Hexagonal Mg3La3Au2In from first principles

The starting structure is a calculated one from the Open Quantum Materials Database.

Method
We optimised the atoms and lattice with plane-wave r2SCAN in our DFT code, keeping the symmetry. We then ran the hybrid HSE06 (our DFT code) on the result. For comparison we relaxed it with PBEsol (our DFT code) and the machine-learned potential MACE-MPA-0.

Computing times, on virtual CPUs of a shared AMD EPYC server
Method | k-points | One run
r2SCAN (our DFT code) | 5×5×7 | 67 s on 1 CPU
r2SCAN (VASP) | 5×5×7 | not given
PBEsol (our DFT code) | 5×5×7 | 36 s on 1 CPU
r2SCAN+SOC (our DFT code) | 5×5×7 | 75 s on 2 CPUs
MS-B86bl (VASP) | 5×5×7 | not given
HSE06 (our DFT code) | 5×5×7 | 67 s on 6 CPUs
HISS (our DFT code) | 5×5×7 | 73 s on 6 CPUs
MACE-MPA-0 | n/a | under 1 s on 1 CPU
One run is the wall time to compute the 9-atom cell from scratch, at fixed geometry with those k-points, plus any analysis of its bands, orbitals and charges, which differs between methods.

HSE06 tends to make a metal's bands too wide and its moments too large, so a GGA is often nearer to measurement. The density of states is a broadened average over interpolated bands, and can be 20% or more from the value at the Fermi level itself.

Structure
data_Mg3La3Au2In
_symmetry_space_group_name_H-M 'P-62m'
_symmetry_Int_Tables_number 189
_cell_length_a 7.693
_cell_length_b 7.693
_cell_length_c 4.588
_cell_angle_alpha 90
_cell_angle_beta 90
_cell_angle_gamma 120
loop_
_atom_site_label
_atom_site_fract_x
_atom_site_fract_y
_atom_site_fract_z
Mg1 0 0.756 0.5
In1 0 0 0
La1 0 0.4314 0
Au1 0.3333 0.6667 0.5

Stability
At 0 K, PBEsol finds no imaginary vibration at the zone centre.

Properties
Formation energy (eV/atom): r2SCAN gives −0.613, PBEsol gives −0.545, MACE-MPA-0 gives −0.560
Volume per atom (Å³): r2SCAN gives 26.13, PBEsol gives 25.17, MACE-MPA-0 gives 26.34
Bulk modulus (GPa): PBEsol gives 58, MACE-MPA-0 gives 55
Density of states at E_F (states/eV per atom): r2SCAN gives 0.76, HSE06 gives 0.65, PBEsol gives 0.77
Shear modulus (GPa): PBEsol gives 23, MACE-MPA-0 gives 22
Debye temperature from elasticity (K): PBEsol gives 200, MACE-MPA-0 gives 197
Highest phonon at Γ (cm⁻¹): PBEsol gives 255, MACE-MPA-0 gives 228

It has no band gap in r2SCAN. It has none in HSE06 or HISS either.